VMn2GaO6 (R3)

This crystal was built from VCr2GaO6 (R3) by replacing Cr by Mn.

Structure relaxed by r2SCAN in the program VASP. Relaxed separately: PBEsol (VASP) and the machine-learned potential CHGNet 0.3.0.

Computing times, on virtual CPUs of a shared Intel Xeon server
Method | k-points | One run
r2SCAN (VASP) | 8×8×8 | 5.1 min on 16 CPUs
PBEsol (VASP) | 8×8×8 | 2.2 min on 16 CPUs
MVS (VASP) | 8×8×8 | 5.9 min on 8 CPUs
HSE06 (VASP) | 4×4×4 | 1.7 h on 16 CPUs
CHGNet 0.3.0 | n/a | under 1 s on 1 CPU
One run is the wall time to compute the 10-atom cell from scratch, at fixed geometry with those k-points, plus any analysis of its bands, orbitals and charges, which differs between methods.

A machine-learned potential finds that this structure, once disturbed, distorts and gains at least 13 meV per atom. r2SCAN often misses the gap of magnetic compounds like this one. The formation energy's elemental references include antiferromagnetic fcc Mn. The density of states is a broadened average over interpolated bands, and can be 20% or more from the value at the Fermi level itself. The spins were started parallel, and another order may lie lower.

Formation energy (eV/atom): r2SCAN gives −2.230, PBEsol gives −1.892
Spin moment per atom (μB): r2SCAN gives 1.00, PBEsol gives 1.00
Volume per atom (Å³): r2SCAN gives 10.11, PBEsol gives 9.98, CHGNet 0.3.0 gives 10.75
Density of states at E_F (states/eV per atom): r2SCAN gives 0.24, PBEsol gives 0.40

It has no band gap in r2SCAN, and the states at the Fermi level are mainly V d, Mn d and O p. PBEsol+DMFT in the program w2dynamics has no result, as it moved more charge than its fixed density allows.

At 0 K, CHGNet 0.3.0 finds almost no stiffness against one strain.

The crystal is trigonal (R3). Its primitive cell in POSCAR format:
VMn2GaO6
1.0
2.5308 1.4611 4.5562
-2.5308 1.4611 4.5562
0 -2.9223 4.5562
O V Mn Ga
6 1 2 1
Direct
0.6999 0.1022 0.3795
0.1022 0.3795 0.6999
0.3795 0.6999 0.1022
0.8789 0.5931 0.2114
0.5931 0.2114 0.8789
0.2114 0.8789 0.5931
0.497 0.497 0.497
0.7917 0.7917 0.7917
0.2921 0.2921 0.2921
0.9996 0.9996 0.9996